Relaxed structures: SnSi6CGe6

In SnSi6CGe6, every Sn atom was replaced by Hf, Ta or Pb. Each began in the structure of SnSi6CGe6, and the atoms and the lattice relaxed within its symmetry.

SnSi6CGe6 (Cm), relaxed in PBEsol (VASP):
{"group": "Cm", "cell": {"a": 16.675, "b": 3.83, "c": 9.456, "beta": 112.0}, "sites": [["C", "2a", 0.4273, 0, 0.539], ["Ge", "2a", 0.0053, 0, 0.296], ["Ge", "2a", 0.0732, 0.5, 0.946], ["Ge", "2a", 0.1316, 0, 0.673], ["Ge", "2a", 0.2248, 0.5, 0.3867], ["Ge", "2a", 0.2975, 0, 0.1159], ["Ge", "2a", 0.3437, 0.5, 0.786], ["Si", "2a", 0.0462, 0.5, 0.6793], ["Si", "2a", 0.1567, 0, 0.4409], ["Si", "2a", 0.2164, 0.5, 0.1296], ["Si", "2a", 0.2792, 0, 0.8495], ["Si", "2a", 0.3752, 0.5, 0.5563], ["Si", "2a", 0.4327, 0, 0.3387], ["Sn", "2a", 0.49, 0.5, 0.0133]]}

HfSi6CGe6 (Cm), relaxed in PBEsol (VASP):
{"group": "Cm", "cell": {"a": 16.152, "b": 3.795, "c": 9.644, "beta": 116.42}, "sites": [["C", "2a", 0.0814, 0.5, 0.4699], ["Ge", "2a", 0.0286, 0, 0.7483], ["Ge", "2a", 0.1108, 0, 0.1616], ["Ge", "2a", 0.2142, 0.5, 0.9028], ["Ge", "2a", 0.2894, 0, 0.6257], ["Ge", "2a", 0.3633, 0.5, 0.327], ["Ge", "2a", 0.4661, 0, 0.0939], ["Hf", "2a", 0.4204, 0.5, 0.8849], ["Si", "2a", 0.0777, 0.5, 0.6614], ["Si", "2a", 0.127, 0, 0.4354], ["Si", "2a", 0.202, 0.5, 0.1441], ["Si", "2a", 0.3028, 0, 0.8957], ["Si", "2a", 0.3625, 0.5, 0.5725], ["Si", "2a", 0.4537, 0, 0.3268]]}

TaSi6CGe6 (Cm), unstable to distortion according to a learned potential, relaxed in PBEsol (VASP):
{"group": "Cm", "cell": {"a": 16.587, "b": 3.743, "c": 9.594, "beta": 112.99}, "sites": [["C", "2a", 0.4287, 0, 0.543], ["Ge", "2a", 0.0015, 0, 0.2847], ["Ge", "2a", 0.067, 0.5, 0.9456], ["Ge", "2a", 0.1354, 0, 0.6735], ["Ge", "2a", 0.2241, 0.5, 0.3838], ["Ge", "2a", 0.2987, 0, 0.1201], ["Ge", "2a", 0.3459, 0.5, 0.7793], ["Si", "2a", 0.0488, 0.5, 0.6835], ["Si", "2a", 0.1548, 0, 0.4389], ["Si", "2a", 0.214, 0.5, 0.1292], ["Si", "2a", 0.2863, 0, 0.8586], ["Si", "2a", 0.3753, 0.5, 0.554], ["Si", "2a", 0.4346, 0, 0.3469], ["Ta", "2a", 0.485, 0.5, 0.0091]]}

PbSi6CGe6 (Cm), relaxed in PBEsol (VASP):
{"group": "Cm", "cell": {"a": 16.741, "b": 3.836, "c": 9.507, "beta": 112.1}, "sites": [["C", "2a", 0.4266, 0, 0.5402], ["Ge", "2a", 0.0066, 0, 0.3045], ["Ge", "2a", 0.0759, 0.5, 0.9432], ["Ge", "2a", 0.131, 0, 0.6715], ["Ge", "2a", 0.2249, 0.5, 0.3848], ["Ge", "2a", 0.2987, 0, 0.1161], ["Ge", "2a", 0.3398, 0.5, 0.7804], ["Pb", "2a", 0.4885, 0.5, 0.0153], ["Si", "2a", 0.0458, 0.5, 0.6771], ["Si", "2a", 0.1583, 0, 0.4417], ["Si", "2a", 0.2178, 0.5, 0.129], ["Si", "2a", 0.2783, 0, 0.8488], ["Si", "2a", 0.3749, 0.5, 0.5558], ["Si", "2a", 0.4327, 0, 0.3415]]}
